Relaxed structures from a DFT study of B on In's site in In2O3 (Ia-3); C2-symmetric In site, neutral, B relaxed off the site, like an interstitial beside a vacancy

They can include metastable forms, forms that only their symmetry keeps from distorting, and reference structures, such as a clean host or a free molecule. Many lattices were held, and may come from another functional.

A supercell with the defect (1 B, 31 In and 48 O atoms), relaxed in r2SCAN:
80
Lattice="0 0 -10.1756 0 10.1756 0 10.1756 0 0" pbc="T T T"
In 7.631 2.195 -10.175
In 0.018 5.091 -10.174
In 0.036 0.029 -10.127
In 5.07 0.02 -10.139
In 2.62 7.982 -10.103
O 3.791 1.463 -9.332
O 6.508 3.723 -9.22
O 1.412 6.49 -9.176
O 8.832 8.822 -9.171
O 4.271 8.597 -9.008
O 9.245 1.41 -8.812
O 0.986 3.676 -8.833
O 6.118 6.477 -8.848
O 6.498 0.953 -8.735
O 3.751 4.197 -8.736
O 8.841 6.044 -8.75
O 1.468 9.251 -8.335
In 5.051 2.511 -7.984
In 10.141 7.581 -7.921
In 7.287 5.066 -7.65
In 2.203 5.094 -7.632
In 7.974 10.155 -7.608
In 5.06 7.641 -7.392
In 0.02 2.531 -7.308
B 2.056 9.725 -7.142
O 1.44 0.681 -6.55
O 6.069 3.7 -6.456
O 8.846 4.099 -6.523
O 3.719 6.176 -6.513
O 6.321 9.188 -6.519
O 0.934 6.439 -6.409
O 9.145 8.728 -6.382
O 3.021 9.012 -6.428
O 4.22 1.575 -6.311
O 8.813 1.335 -6.053
O 1.423 3.635 -6.078
O 6.483 6.453 -6.086
In 5.103 0.109 -5.142
In 2.605 2.158 -5.109
In 7.623 2.905 -5.113
In 10.165 5.043 -5.06
In 5.072 5.114 -5.109
In 2.476 7.319 -5.105
In 7.57 7.946 -5.049
In 10.126 10.156 -5
O 6.562 1.364 -4.121
O 3.652 3.779 -4.128
O 8.737 6.42 -4.098
O 1.401 8.818 -4.02
O 0.992 1.421 -3.769
O 4.085 6.591 -3.794
O 5.996 8.803 -3.784
O 9.196 3.638 -3.737
O 6.425 4.14 -3.683
O 1.321 6.052 -3.659
O 3.762 0.963 -3.644
O 8.804 9.169 -3.608
In 5.102 2.566 -2.889
In 0.001 7.621 -2.822
In 2.893 5.108 -2.557
In 2.221 0.012 -2.501
In 7.277 0.021 -2.526
In 7.964 5.079 -2.536
In 0.01 2.542 -2.193
In 5.072 7.663 -2.202
O 6.432 6.087 -1.453
O 8.858 0.965 -1.407
O 6.082 1.438 -1.359
O 4.136 3.704 -1.377
O 1.356 4.116 -1.424
O 3.75 9.214 -1.442
O 9.208 6.51 -1.324
O 1 8.747 -1.194
O 1.427 1.347 -0.962
O 8.758 3.746 -0.967
O 3.655 6.43 -1
O 6.544 8.846 -0.986
In 2.589 2.902 -0.006
In 5.102 5.096 -0.017
In 7.637 7.305 -0.004

A supercell with the defect (1 B, 63 In and 96 O atoms), relaxed in r2SCAN:
160
Lattice="-10.1756 -10.1756 0 -10.1756 0 -10.1756 0 -10.1756 -10.1756" pbc="T T T"
In -20.313 -20.324 -20.302
O -11.524 -11.525 -19.358
O -14.288 -13.811 -19.014
O -16.609 -16.173 -18.934
In -13.081 -15.276 -17.819
In -12.368 -10.191 -17.782
In -15.273 -12.725 -17.45
In -10.161 -7.643 -17.483
B -8.11 -10.618 -17.354
O -8.726 -9.488 -16.757
O -16.628 -14.293 -16.673
O -13.922 -11.145 -16.681
O -14.281 -16.664 -16.633
O -11.156 -11.617 -16.571
O -16.129 -18.768 -16.479
O -18.938 -16.712 -16.251
O -13.851 -13.919 -16.235
O -11.527 -8.83 -16.227
In -15.247 -20.245 -15.32
In -12.738 -17.454 -15.281
In -15.28 -15.284 -15.269
In -7.579 -8.026 -15.29
In -10.176 -5.106 -15.253
In -10.191 -15.294 -15.244
In -17.812 -13.067 -15.238
In -12.745 -12.395 -15.238
In -10.206 -10.197 -15.197
O -13.81 -18.991 -14.267
O -16.711 -16.615 -14.266
O -11.614 -13.934 -14.278
O -13.823 -8.826 -14.316
O -8.757 -11.53 -14.249
O -9.184 -8.752 -13.958
O -11.162 -16.709 -13.911
O -16.234 -13.841 -13.918
O -14.304 -11.594 -13.92
O -11.144 -6.523 -13.919
O -13.934 -16.237 -13.836
O -19.02 -14.299 -13.827
O -8.848 -14.295 -13.843
O -11.533 -11.169 -13.805
O -6.418 -9.25 -13.82
In -15.27 -17.809 -13.055
In -10.185 -12.74 -13.034
In -17.462 -15.268 -12.712
In -12.39 -15.277 -12.711
In -13.072 -10.169 -12.705
In -7.97 -10.181 -12.698
In -2.893 -10.164 -12.711
In -12.38 -5.085 -12.717
In -10.182 -17.812 -12.361
In -15.27 -12.715 -12.365
In -5.103 -12.694 -12.388
In -10.166 -7.633 -12.38
O -11.518 -19.395 -11.572
O -8.825 -16.238 -11.606
O -13.925 -14.296 -11.606
O -16.608 -11.148 -11.65
O -6.432 -11.139 -11.572
O -11.499 -9.2 -11.608
O -8.833 -6.059 -11.594
O -11.153 -13.853 -11.506
O -9.207 -11.605 -11.501
O -4.126 -8.753 -11.508
O -14.265 -8.735 -11.544
O -6.059 -6.535 -11.499
O -11.145 -3.651 -11.51
O -19.357 -11.604 -11.389
O -16.702 -13.948 -11.153
O -6.518 -13.897 -11.168
O -13.821 -11.514 -11.161
O -8.742 -8.829 -11.153
O -11.598 -6.423 -11.151
O -11.604 -16.617 -11.136
O -3.652 -11.511 -11.145
In -7.593 -17.455 -10.19
In -10.169 -15.27 -10.171
In -5.085 -15.249 -10.184
In -12.728 -13.061 -10.177
In -7.634 -12.379 -10.157
In -15.285 -10.157 -10.158
In -10.179 -10.176 -10.167
In -5.089 -10.176 -10.157
In -12.722 -7.97 -10.173
In -2.548 -7.988 -10.173
In -7.632 -7.285 -10.164
In -10.173 -5.081 -10.176
In -5.085 -5.096 -10.179
In -12.716 -2.875 -10.175
In -17.738 -12.368 -10.122
O -16.568 -8.723 -9.344
O -8.753 -13.917 -9.193
O -11.605 -11.527 -9.19
O -6.516 -8.827 -9.189
O -3.667 -6.462 -9.202
O -13.846 -6.424 -9.221
O -8.768 -3.689 -9.185
O -16.073 -11.768 -9.04
O -9.2 -16.698 -8.836
O -14.25 -13.899 -8.835
O -6.065 -11.598 -8.812
O -0.96 -8.769 -8.808
O -11.127 -8.748 -8.831
O -9.201 -6.493 -8.827
O -11.534 -4.125 -8.754
O -11.506 -14.301 -8.743
O -8.841 -11.15 -8.728
O -13.878 -9.207 -8.746
O -3.728 -9.222 -8.734
O -6.431 -6.042 -8.722
O -8.702 -0.911 -8.376
In -10.189 -12.729 -7.961
In -15.311 -7.667 -7.99
In -5.088 -7.634 -7.966
In -10.206 -2.587 -7.936
In -7.976 -15.273 -7.633
In -12.394 -10.183 -7.631
In -7.298 -10.177 -7.615
In -7.979 -5.075 -7.627
In -2.88 -5.096 -7.634
In -5.124 -2.523 -7.402
In -10.176 -7.637 -7.287
O -14.042 -11.166 -6.523
O -8.845 -9.215 -6.489
O -11.515 -6.067 -6.519
O -1.34 -6.071 -6.516
O -6.448 -3.998 -6.525
O -7.145 -1.162 -6.475
O -9.214 -13.866 -6.418
O -11.203 -11.611 -6.416
O -6.064 -8.752 -6.428
O -4.123 -6.501 -6.43
O -9.246 -3.708 -6.42
O -11.622 -8.847 -6.057
O -8.742 -6.437 -6.06
O -3.688 -3.723 -6.083
O -6.53 -11.52 -6.038
In -12.762 -12.389 -5.07
In -10.2 -10.178 -5.067
In -5.095 -10.171 -5.077
In -7.632 -7.97 -5.078
In -2.54 -7.282 -5.094
In -5.094 -5.045 -5.1
In -7.701 -2.853 -5.13
O -8.771 -11.525 -4.065
O -6.508 -6.395 -4.148
O -1.432 -3.745 -4.109
O -6.097 -3.584 -3.793
O -4.17 -1.381 -3.778
O -6.433 -9.171 -3.658
O -9.21 -8.756 -3.728
O -3.741 -6.035 -3.681
O -11.538 -11.163 -3.639
In -5.073 -7.609 -2.893
In -10.172 -12.713 -2.848
In -7.291 -5.065 -2.562
In -7.968 -10.163 -2.52
O -6.044 -6.455 -1.392
O -3.746 -4.087 -1.444
O -8.762 -8.833 -0.953

A supercell with the defect (1 B, 31 In and 48 O atoms), relaxed in HSE06:
80
Lattice="0 0 -10.1514 0 10.1514 0 10.1514 0 0" pbc="T T T"
In 0.025 0.028 -10.105
In 5.051 0.014 -10.112
In 7.605 2.187 -10.149
In 0.011 5.076 -10.148
In 2.609 7.954 -10.083
O 3.793 1.472 -9.324
O 6.486 3.712 -9.194
O 1.402 6.472 -9.152
O 8.802 8.799 -9.146
O 4.248 8.571 -8.985
O 9.217 1.405 -8.789
O 0.978 3.667 -8.81
O 6.1 6.458 -8.828
O 6.479 0.948 -8.713
O 3.734 4.186 -8.716
O 8.813 6.028 -8.728
O 1.439 9.225 -8.307
In 5.033 2.503 -7.964
In 10.109 7.56 -7.901
In 2.191 5.08 -7.613
In 7.261 5.052 -7.631
In 7.95 10.129 -7.589
In 5.044 7.616 -7.377
In 0.008 2.527 -7.288
B 2.024 9.691 -7.116
O 1.419 0.674 -6.527
O 8.817 4.088 -6.503
O 3.704 6.162 -6.496
O 6.291 9.163 -6.501
O 6.052 3.691 -6.438
O 0.924 6.415 -6.394
O 9.109 8.705 -6.365
O 2.979 8.977 -6.405
O 4.207 1.57 -6.291
O 1.412 3.619 -6.065
O 6.461 6.436 -6.072
O 8.783 1.331 -6.039
In 5.102 0.122 -5.121
In 2.596 2.15 -5.095
In 7.601 2.902 -5.097
In 5.054 5.101 -5.095
In 2.458 7.296 -5.091
In 10.134 5.029 -5.045
In 7.545 7.926 -5.035
In 10.094 10.131 -4.984
O 6.547 1.365 -4.102
O 3.641 3.769 -4.116
O 8.71 6.404 -4.083
O 1.386 8.793 -3.999
O 0.987 1.415 -3.757
O 4.066 6.574 -3.786
O 5.981 8.783 -3.773
O 9.169 3.63 -3.725
O 6.405 4.128 -3.672
O 3.751 0.964 -3.633
O 1.311 6.036 -3.649
O 8.777 9.146 -3.598
In 5.086 2.561 -2.878
In 10.145 7.601 -2.814
In 2.882 5.094 -2.552
In 2.211 0.01 -2.493
In 7.255 0.017 -2.514
In 7.94 5.066 -2.528
In 0.005 2.535 -2.184
In 5.054 7.643 -2.198
O 8.831 0.966 -1.402
O 6.066 1.43 -1.355
O 4.118 3.697 -1.375
O 1.347 4.103 -1.418
O 6.412 6.071 -1.447
O 3.734 9.187 -1.439
O 9.18 6.493 -1.319
O 0.993 8.726 -1.183
O 1.416 1.342 -0.96
O 8.732 3.735 -0.965
O 3.644 6.412 -1.002
O 6.521 8.82 -0.984
In 2.577 2.896 -0.005
In 5.085 5.08 -0.016
In 7.613 7.284 -0.004

A supercell with the defect (1 B, 31 In and 48 O atoms), relaxed in PBEsol:
80
Lattice="0 0 -10.1698 0 10.1698 0 10.1698 0 0" pbc="T T T"
In 7.62 2.191 -10.167
In 0.012 5.085 -10.166
In 0.03 0.025 -10.119
In 5.06 0.02 -10.132
In 2.612 7.975 -10.095
O 3.775 1.454 -9.314
O 6.496 3.719 -9.211
O 1.404 6.484 -9.169
O 8.819 8.816 -9.163
O 4.262 8.593 -8.999
O 9.229 1.406 -8.805
O 0.982 3.671 -8.826
O 6.109 6.47 -8.842
O 6.484 0.953 -8.729
O 3.744 4.19 -8.73
O 8.829 6.04 -8.746
O 1.459 9.243 -8.334
In 5.042 2.509 -7.979
In 10.129 7.577 -7.917
In 2.194 5.088 -7.626
In 7.275 5.061 -7.644
In 7.964 10.149 -7.603
In 5.051 7.633 -7.385
In 0.014 2.526 -7.299
B 2.047 9.718 -7.136
O 1.431 0.685 -6.545
O 8.835 4.093 -6.517
O 3.71 6.171 -6.506
O 6.312 9.178 -6.512
O 6.059 3.697 -6.45
O 0.929 6.431 -6.405
O 9.132 8.724 -6.378
O 3.015 9.005 -6.421
O 4.209 1.57 -6.308
O 1.416 3.633 -6.072
O 6.47 6.448 -6.084
O 8.8 1.333 -6.049
In 5.094 0.108 -5.136
In 2.597 2.153 -5.103
In 7.612 2.904 -5.107
In 10.154 5.038 -5.056
In 5.062 5.11 -5.103
In 2.468 7.314 -5.102
In 7.558 7.943 -5.045
In 10.114 10.149 -4.997
O 6.55 1.363 -4.113
O 3.646 3.774 -4.122
O 8.728 6.415 -4.095
O 1.39 8.812 -4.015
O 0.986 1.417 -3.764
O 4.074 6.585 -3.79
O 5.986 8.799 -3.779
O 9.183 3.635 -3.732
O 6.415 4.136 -3.681
O 1.314 6.049 -3.658
O 3.753 0.961 -3.64
O 8.791 9.16 -3.606
In 5.093 2.564 -2.889
In 10.163 7.614 -2.822
In 2.887 5.104 -2.555
In 2.21 0.009 -2.497
In 7.265 0.019 -2.522
In 7.955 5.075 -2.533
In 0.003 2.538 -2.187
In 5.063 7.657 -2.197
O 8.846 0.963 -1.402
O 6.072 1.434 -1.355
O 4.126 3.701 -1.375
O 1.35 4.109 -1.419
O 6.423 6.083 -1.449
O 3.739 9.206 -1.434
O 9.195 6.502 -1.322
O 0.995 8.741 -1.194
O 1.418 1.344 -0.96
O 8.749 3.742 -0.966
O 3.65 6.425 -0.999
O 6.53 8.839 -0.985
In 2.585 2.9 -0.004
In 5.094 5.091 -0.016
In 7.626 7.298 -0.003
